Mg2ZrMoN4 (P2/m)

Mg2ZrMoN4 was built from Mg2ZrTiN4 (P2/m) by replacing Ti by Mo.

We optimised the atoms and lattice with plane-wave r2SCAN in VASP, keeping the symmetry. For comparison we relaxed it with the machine-learned potential SevenNet-0.

Computing times, on virtual CPUs of a shared Intel Xeon server
Method | k-points | One run
r2SCAN (VASP) | 8×12×8 | not given
LAK (VASP) | 8×12×8 | not given
MS-PBEl (VASP) | 8×12×8 | not given
HSE06 (VASP) | 4×7×4 | not given
SevenNet-0 | n/a | under 1 s on 1 CPU
PBEsol+DMFT (w2dynamics) | 12×8×6 | 10 min on 8 CPUs
One run is the wall time to compute the 8-atom cell from scratch, at fixed geometry with those k-points, plus any analysis of its bands, orbitals and charges, which differs between methods. DMFT's k-points and times are for primitive cells, which can have fewer atoms, and one run covers its bands and all the iterations of its loop.

A machine-learned potential finds that this structure, once disturbed, distorts and gains at least 21 meV per atom. The density of states is a broadened average over interpolated bands, and can be 20% or more from the value at the Fermi level itself.

data_Mg2ZrMoN4
_symmetry_space_group_name_H-M 'P2/m'
_symmetry_Int_Tables_number 10
_cell_length_a 5.357
_cell_length_b 3.075
_cell_length_c 5.449
_cell_angle_alpha 90
_cell_angle_beta 109.07
_cell_angle_gamma 90
loop_
_atom_site_label
_atom_site_fract_x
_atom_site_fract_y
_atom_site_fract_z
N1 0.7434 0 0.2555
N2 0.2588 0.5 0.256
Mg1 0 0 0
Mg2 0.5 0.5 0
Mo1 0.5 0 0.5
Zr1 0 0.5 0.5

Method | Formation energy (eV/atom) | Volume per atom (Å³) | Bulk modulus (GPa) | Density of states at E_F (states/eV per atom)
r2SCAN | −1.188 | 10.61 | n/a | 0.41
SevenNet-0 | −0.980 | 10.80 | 191 | n/a

It has no band gap in r2SCAN, and the states at the Fermi level are mainly Mo d and N p. Dynamical mean-field theory (PBEsol+DMFT in w2dynamics; U = 3.7 eV and J = 0.53 eV on Mo d; a static U of 6 eV on N p) describes the paramagnet at 600 K. Such results depend on U and J, and some true Mott insulators stay metals. The paramagnet is a Fermi liquid. It has a mass enhancement of 1.3 and no large unscreened d moment.

At 0 K, SevenNet-0 finds no imaginary vibration in a supercell of 64 atoms.